CsRbH2Se2 (Pm)

The starting structure is a calculated one from the Open Quantum Materials Database.

How was it computed?
We optimised the atoms and lattice with plane-wave r2SCAN in our DFT code, keeping the symmetry. We then ran the hybrid HSE06 (VASP) and RPA@r2SCAN (VASP) on the result. For comparison we relaxed it with PBEsol (our DFT code).

Computing times, on virtual CPUs of a shared Intel Xeon server
Method | k-points | One run
r2SCAN (our DFT code) | 5×4×3 | 2 min on 1 CPU
PBEsol (our DFT code) | 5×4×3 | 59 s on 1 CPU
r2SCAN+SOC (our DFT code) | 5×4×3 | 4 min on 1 CPU
DD-PBE0 (VASP) | 3×3×2 | not given
HSE06 (VASP) | 3×3×2 | not given
RPA@r2SCAN (VASP) | n/a | not given
HSE06+BSE (VASP) | 5×5×4 | not given
One run is the wall time to compute the 6-atom cell from scratch, at fixed geometry with those k-points, plus any analysis of its bands, orbitals and charges, which differs between methods. One run of DD-PBE0 (VASP) leaves out the run for its permittivity. Semilocal runs correct the energies, forces and stresses of HSE06 (VASP) for a coarse k-mesh, and a single run's time leaves them out. The time of a method with +BSE in its name includes its semilocal bands and screening, but not the run whose gap it borrows. The RPA's time for a cell covers about twenty starts of its program, on the primitive cell and several k-meshes, which count as one run.

The RPA's numerical error is about 5 meV per atom in a crystal with a clear gap and 15 in one without, or at times three times that, so it doesn't resolve smaller differences. The HSE06 k-mesh is coarse, which can put its gap about 0.05 eV off.

Where are the atoms?
The crystal is monoclinic (Pm). Its primitive cell in extended XYZ format, in Å:
6
Lattice="4.8171 0 0.0558 0 5.552 0 -1.6133 0 7.1752" pbc="T T T"
H 2.91 0 2.636
H 3.532 2.776 1.078
Se 3.947 0 3.677
Se 2.399 2.776 0.144
Rb 1.516 2.776 3.703
Cs 0.035 0 0.01

What does the calculation predict?
Property | r2SCAN | HSE06 | PBEsol | RPA@r2SCAN
Band gap (eV) | 3.13 | 3.64 | 2.52 | n/a
Formation energy (eV/atom) | −0.833 | n/a | −0.698 | −0.835
Volume per atom (Å³) | 32.07 | n/a | 30.46 | n/a
Harmonic-mean electron mass (m_e) | 0.373 | 0.356 | 0.335 | n/a
Harmonic-mean hole mass (m_e) | 1.01 | 0.97 | 0.83 | n/a
Long-wavelength refractive index | 1.69 | n/a | 1.79 | n/a

In r2SCAN the gap is direct; the valence edge is mainly Se p. The hybrid DD-PBE0 in the program VASP disagrees on the band gap, giving 5.02 eV. LDA in the program GPAW has no result, as its relaxation didn't settle in 14 steps. Excitons were added by the Bethe-Salpeter equation (HSE06+BSE, in VASP), on r2SCAN bands moved rigidly to the gap of HSE06. In tests, such excitons' binding energies lay 10 to 90% above those of published calculations. The ions are held still. In a polar crystal their screening weakens the real binding, at times severalfold if it is well under 1 eV. The equation's k-mesh and limited bands can put its refractive index 5% off, or 10% near the absorption edge. HSE06's gap is often 1 to 3 eV too narrow in a wide-gap crystal, and about 1 eV in a thin film, which puts the excitons too low by as much, and an index up to 15% too high. In HSE06+BSE, the lowest direct exciton's binding energy is 1.04 eV, the lowest bright exciton's energy is 2.60 eV and the mean refractive index at 589 nm is 2.04. The binding energy counts from the smallest direct gap, and that exciton is bright. The cohesive energies that follow leave out zero-point motion and spin-orbit coupling. Auxiliary-field quantum Monte Carlo (AFQMC, in our DFT code with VASP) gives a cohesive energy of 2.76 ± 0.05 eV/atom at the r2SCAN geometry, while PBEsol gives 2.73, r2SCAN gives 2.69, Hartree-Fock gives 1.83 and the RPA on Hartree-Fock's orbitals gives 2.54.

What is known of its stability?
At 0 K, r2SCAN finds a vibration that is very soft or unstable.